Relaxed structures: InGaSbBr

In InGaSbBr, every Br atom was replaced by Cl or I. Each began in the structure of InGaSbBr, and the atoms and the lattice relaxed within its symmetry.

InGaSbCl (P3m1), held on the lattice of InGaSbBr, relaxed in rev-vdW-DF2 (VASP):
{"group": "P3m1", "cell": {"a": 3.79, "c": 20.615}, "sites": [["Cl", "1c", "2/3", "1/3", 0.182], ["Cl", "1c", "2/3", "1/3", 0.8179], ["Ga", "1a", 0, 0, 0.8921], ["Ga", "1c", "2/3", "1/3", 0.5716], ["In", "1a", 0, 0, 0.0969], ["In", "1c", "2/3", "1/3", 0.4437], ["Sb", "1b", "1/3", "2/3", 0.3457], ["Sb", "1b", "1/3", "2/3", 0.6501]]}
